Relaxed structures: Be2CdZn2S5

Biaxial strain was applied to Be2CdZn2S5 in the (11-20) plane. Positive strain is tensile. Indices refer to the conventional cell of the ordered crystal (R3m). The atoms and the rest of the lattice relaxed, so that the only stress is the imposed one.

Be2CdZn2S5 (R3m), relaxed in HSE06:
{"group": "R3m", "cell": {"a": 3.725, "c": 46.496}, "sites": [["Be", "3a", 0, 0, 0.4017], ["Be", "3a", 0, 0, 0.5973], ["Cd", "3a", 0, 0, 0.9981], ["S", "3a", 0, 0, 0.1508], ["S", "3a", 0, 0, 0.3572], ["S", "3a", 0, 0, 0.5527], ["S", "3a", 0, 0, 0.7486], ["S", "3a", 0, 0, 0.9442], ["Zn", "3a", 0, 0, 0.2007], ["Zn", "3a", 0, 0, 0.7987]]}

Be2CdZn2S5 (R3m), relaxed in r2SCAN+D4:
{"group": "R3m", "cell": {"a": 3.7, "c": 46.301}, "sites": [["Be", "3a", 0, 0, 0.4022], ["Be", "3a", 0, 0, 0.597], ["Cd", "3a", 0, 0, 0.9979], ["S", "3a", 0, 0, 0.1509], ["S", "3a", 0, 0, 0.3575], ["S", "3a", 0, 0, 0.5522], ["S", "3a", 0, 0, 0.7491], ["S", "3a", 0, 0, 0.9439], ["Zn", "3a", 0, 0, 0.2005], ["Zn", "3a", 0, 0, 0.7989]]}

Be2CdZn2S5 (R3m), +1% biaxial strain in the (11-20) plane, relaxed in HSE06:
{"group": "Cm", "cell": {"a": 6.516, "b": 3.697, "c": 15.804, "beta": 97.9}, "sites": [["Be", "2a", 0.095, 0.5, 0.7915], ["Be", "2a", 0.4007, 0, 0.2048], ["Cd", "2a", 0.0013, 0, 0.9944], ["S", "2a", 0.0517, 0.5, 0.6583], ["S", "2a", 0.1503, 0, 0.4528], ["S", "2a", 0.2486, 0.5, 0.2459], ["S", "2a", 0.3573, 0, 0.0718], ["S", "2a", 0.4431, 0.5, 0.8329], ["Zn", "2a", 0.2019, 0, 0.6019], ["Zn", "2a", 0.3002, 0.5, 0.3957]]}

Be2CdZn2S5 (R3m), +1% biaxial strain in the (11-20) plane, relaxed in PBEsol:
{"group": "Cm", "cell": {"a": 6.456, "b": 3.662, "c": 15.664, "beta": 97.9}, "sites": [["Be", "2a", 0.0954, 0.5, 0.7916], ["Be", "2a", 0.4017, 0, 0.206], ["Cd", "2a", 0.0011, 0, 0.9936], ["S", "2a", 0.0513, 0.5, 0.6572], ["S", "2a", 0.1501, 0, 0.4527], ["S", "2a", 0.2487, 0.5, 0.2468], ["S", "2a", 0.3574, 0, 0.0721], ["S", "2a", 0.4425, 0.5, 0.8323], ["Zn", "2a", 0.2017, 0, 0.6013], ["Zn", "2a", 0.3003, 0.5, 0.3962]]}

Be2CdZn2S5 (R3m), +1% biaxial strain in the (11-20) plane, relaxed in r2SCAN:
{"group": "Cm", "cell": {"a": 6.501, "b": 3.688, "c": 15.782, "beta": 97.89}, "sites": [["Be", "2a", 0.0945, 0.5, 0.7906], ["Be", "2a", 0.4013, 0, 0.2059], ["Cd", "2a", 0.0014, 0, 0.9939], ["S", "2a", 0.051, 0.5, 0.6568], ["S", "2a", 0.1503, 0, 0.4528], ["S", "2a", 0.2492, 0.5, 0.2475], ["S", "2a", 0.3578, 0, 0.0724], ["S", "2a", 0.4426, 0.5, 0.8323], ["Zn", "2a", 0.2015, 0, 0.6011], ["Zn", "2a", 0.3005, 0.5, 0.3966]]}

Be2CdZn2S5 (R3m), +1% biaxial strain in the (11-20) plane, relaxed in r2SCAN+D4:
{"group": "Cm", "cell": {"a": 6.473, "b": 3.672, "c": 15.736, "beta": 97.88}, "sites": [["Be", "2a", 0.0946, 0.5, 0.7907], ["Be", "2a", 0.4015, 0, 0.2061], ["Cd", "2a", 0.0014, 0, 0.9936], ["S", "2a", 0.0511, 0.5, 0.6569], ["S", "2a", 0.1502, 0, 0.4529], ["S", "2a", 0.2491, 0.5, 0.2475], ["S", "2a", 0.3579, 0, 0.0726], ["S", "2a", 0.4424, 0.5, 0.8322], ["Zn", "2a", 0.2015, 0, 0.6011], ["Zn", "2a", 0.3004, 0.5, 0.3965]]}

Be2CdZn2S5 (R3m), +2% biaxial strain in the (11-20) plane, relaxed in HSE06:
{"group": "Cm", "cell": {"a": 6.58, "b": 3.671, "c": 15.96, "beta": 97.9}, "sites": [["Be", "2a", 0.0926, 0.5, 0.7912], ["Be", "2a", 0.3994, 0, 0.2044], ["Cd", "2a", 0.0039, 0, 0.9944], ["S", "2a", 0.0507, 0.5, 0.6584], ["S", "2a", 0.15, 0, 0.453], ["S", "2a", 0.249, 0.5, 0.2462], ["S", "2a", 0.3572, 0, 0.0719], ["S", "2a", 0.4426, 0.5, 0.8332], ["Zn", "2a", 0.2028, 0, 0.6017], ["Zn", "2a", 0.3018, 0.5, 0.3955]]}

Be2CdZn2S5 (R3m), +2% biaxial strain in the (11-20) plane, relaxed in PBEsol:
{"group": "Cm", "cell": {"a": 6.52, "b": 3.636, "c": 15.819, "beta": 97.9}, "sites": [["Be", "2a", 0.0936, 0.5, 0.7912], ["Be", "2a", 0.4009, 0, 0.2056], ["Cd", "2a", 0.0037, 0, 0.9936], ["S", "2a", 0.0502, 0.5, 0.6574], ["S", "2a", 0.1496, 0, 0.453], ["S", "2a", 0.2488, 0.5, 0.2471], ["S", "2a", 0.3572, 0, 0.0722], ["S", "2a", 0.4417, 0.5, 0.8327], ["Zn", "2a", 0.2027, 0, 0.6011], ["Zn", "2a", 0.3017, 0.5, 0.396]]}

Be2CdZn2S5 (R3m), +2% biaxial strain in the (11-20) plane, relaxed in r2SCAN:
{"group": "Cm", "cell": {"a": 6.565, "b": 3.663, "c": 15.938, "beta": 97.89}, "sites": [["Be", "2a", 0.0921, 0.5, 0.7903], ["Be", "2a", 0.4001, 0, 0.2056], ["Cd", "2a", 0.0043, 0, 0.9939], ["S", "2a", 0.05, 0.5, 0.657], ["S", "2a", 0.15, 0, 0.4531], ["S", "2a", 0.2496, 0.5, 0.2478], ["S", "2a", 0.3578, 0, 0.0725], ["S", "2a", 0.4419, 0.5, 0.8327], ["Zn", "2a", 0.2023, 0, 0.6009], ["Zn", "2a", 0.302, 0.5, 0.3964]]}

Be2CdZn2S5 (R3m), +2% biaxial strain in the (11-20) plane, relaxed in r2SCAN+D4:
{"group": "Cm", "cell": {"a": 6.537, "b": 3.647, "c": 15.892, "beta": 97.88}, "sites": [["Be", "2a", 0.0923, 0.5, 0.7904], ["Be", "2a", 0.4004, 0, 0.2057], ["Cd", "2a", 0.0043, 0, 0.9936], ["S", "2a", 0.05, 0.5, 0.6571], ["S", "2a", 0.1499, 0, 0.4531], ["S", "2a", 0.2494, 0.5, 0.2478], ["S", "2a", 0.3579, 0, 0.0727], ["S", "2a", 0.4415, 0.5, 0.8326], ["Zn", "2a", 0.2024, 0, 0.6008], ["Zn", "2a", 0.302, 0.5, 0.3962]]}

Be2CdZn2S5 (R3m), +3% biaxial strain in the (11-20) plane, relaxed in HSE06:
{"group": "Cm", "cell": {"a": 6.645, "b": 3.647, "c": 16.117, "beta": 97.9}, "sites": [["Be", "2a", 0.09, 0.5, 0.7909], ["Be", "2a", 0.3975, 0, 0.204], ["Cd", "2a", 0.0062, 0, 0.9945], ["S", "2a", 0.0496, 0.5, 0.6586], ["S", "2a", 0.1501, 0, 0.4532], ["S", "2a", 0.2498, 0.5, 0.2464], ["S", "2a", 0.3568, 0, 0.0719], ["S", "2a", 0.4428, 0.5, 0.8336], ["Zn", "2a", 0.2035, 0, 0.6015], ["Zn", "2a", 0.3036, 0.5, 0.3954]]}

Be2CdZn2S5 (R3m), +3% biaxial strain in the (11-20) plane, relaxed in PBEsol:
{"group": "Cm", "cell": {"a": 6.584, "b": 3.613, "c": 15.974, "beta": 97.9}, "sites": [["Be", "2a", 0.0918, 0.5, 0.7909], ["Be", "2a", 0.3999, 0, 0.2053], ["Cd", "2a", 0.0058, 0, 0.9937], ["S", "2a", 0.0492, 0.5, 0.6575], ["S", "2a", 0.1494, 0, 0.4532], ["S", "2a", 0.2492, 0.5, 0.2474], ["S", "2a", 0.3567, 0, 0.0722], ["S", "2a", 0.4414, 0.5, 0.8331], ["Zn", "2a", 0.2034, 0, 0.6008], ["Zn", "2a", 0.3032, 0.5, 0.3959]]}

Be2CdZn2S5 (R3m), +3% biaxial strain in the (11-20) plane, relaxed in r2SCAN:
{"group": "Cm", "cell": {"a": 6.63, "b": 3.639, "c": 16.094, "beta": 97.89}, "sites": [["Be", "2a", 0.0895, 0.5, 0.79], ["Be", "2a", 0.3984, 0, 0.2052], ["Cd", "2a", 0.0066, 0, 0.994], ["S", "2a", 0.0489, 0.5, 0.6571], ["S", "2a", 0.15, 0, 0.4532], ["S", "2a", 0.2504, 0.5, 0.248], ["S", "2a", 0.3575, 0, 0.0725], ["S", "2a", 0.4419, 0.5, 0.833], ["Zn", "2a", 0.203, 0, 0.6007], ["Zn", "2a", 0.3038, 0.5, 0.3962]]}

Be2CdZn2S5 (R3m), +3% biaxial strain in the (11-20) plane, relaxed in r2SCAN+D4:
{"group": "Cm", "cell": {"a": 6.601, "b": 3.624, "c": 16.048, "beta": 97.88}, "sites": [["Be", "2a", 0.0899, 0.5, 0.7901], ["Be", "2a", 0.3989, 0, 0.2053], ["Cd", "2a", 0.0067, 0, 0.9937], ["S", "2a", 0.0489, 0.5, 0.6572], ["S", "2a", 0.1498, 0, 0.4533], ["S", "2a", 0.25, 0.5, 0.2481], ["S", "2a", 0.3576, 0, 0.0727], ["S", "2a", 0.4414, 0.5, 0.8329], ["Zn", "2a", 0.2031, 0, 0.6006], ["Zn", "2a", 0.3036, 0.5, 0.3961]]}

Be2CdZn2S5 (R3m), +3% biaxial strain in the (11-20) plane, other dimensions held, relaxed in HSE06:
{"group": "Cm", "cell": {"a": 6.645, "b": 3.725, "c": 16.117, "beta": 97.9}, "sites": [["Be", "2a", 0.0925, 0.5, 0.7909], ["Be", "2a", 0.3986, 0, 0.2039], ["Cd", "2a", 0.0031, 0, 0.9953], ["S", "2a", 0.0508, 0.5, 0.6582], ["S", "2a", 0.1506, 0, 0.4529], ["S", "2a", 0.2497, 0.5, 0.2462], ["S", "2a", 0.3568, 0, 0.0714], ["S", "2a", 0.4439, 0.5, 0.8335], ["Zn", "2a", 0.2022, 0, 0.602], ["Zn", "2a", 0.3017, 0.5, 0.3959]]}

Be2CdZn2S5 (R3m), +3% biaxial strain in the (11-20) plane, other dimensions held, relaxed in PBEsol:
{"group": "Cm", "cell": {"a": 6.584, "b": 3.69, "c": 15.974, "beta": 97.9}, "sites": [["Be", "2a", 0.0937, 0.5, 0.7909], ["Be", "2a", 0.4003, 0, 0.2051], ["Cd", "2a", 0.0027, 0, 0.9945], ["S", "2a", 0.0505, 0.5, 0.6571], ["S", "2a", 0.1501, 0, 0.4528], ["S", "2a", 0.2494, 0.5, 0.2472], ["S", "2a", 0.3568, 0, 0.0717], ["S", "2a", 0.443, 0.5, 0.833], ["Zn", "2a", 0.2021, 0, 0.6013], ["Zn", "2a", 0.3015, 0.5, 0.3964]]}

Be2CdZn2S5 (R3m), +3% biaxial strain in the (11-20) plane, other dimensions held, relaxed in r2SCAN:
{"group": "Cm", "cell": {"a": 6.63, "b": 3.716, "c": 16.094, "beta": 97.89}, "sites": [["Be", "2a", 0.0922, 0.5, 0.7899], ["Be", "2a", 0.3993, 0, 0.2051], ["Cd", "2a", 0.0032, 0, 0.9948], ["S", "2a", 0.0502, 0.5, 0.6567], ["S", "2a", 0.1506, 0, 0.4529], ["S", "2a", 0.2502, 0.5, 0.2479], ["S", "2a", 0.3573, 0, 0.072], ["S", "2a", 0.4433, 0.5, 0.8329], ["Zn", "2a", 0.2018, 0, 0.6011], ["Zn", "2a", 0.3019, 0.5, 0.3967]]}

Be2CdZn2S5 (R3m), +3% biaxial strain in the (11-20) plane, other dimensions held, relaxed in r2SCAN+D4:
{"group": "Cm", "cell": {"a": 6.601, "b": 3.7, "c": 16.048, "beta": 97.88}, "sites": [["Be", "2a", 0.0924, 0.5, 0.79], ["Be", "2a", 0.3997, 0, 0.2052], ["Cd", "2a", 0.0032, 0, 0.9945], ["S", "2a", 0.0502, 0.5, 0.6568], ["S", "2a", 0.1504, 0, 0.453], ["S", "2a", 0.25, 0.5, 0.2479], ["S", "2a", 0.3574, 0, 0.0722], ["S", "2a", 0.443, 0.5, 0.8328], ["Zn", "2a", 0.2019, 0, 0.601], ["Zn", "2a", 0.3018, 0.5, 0.3966]]}
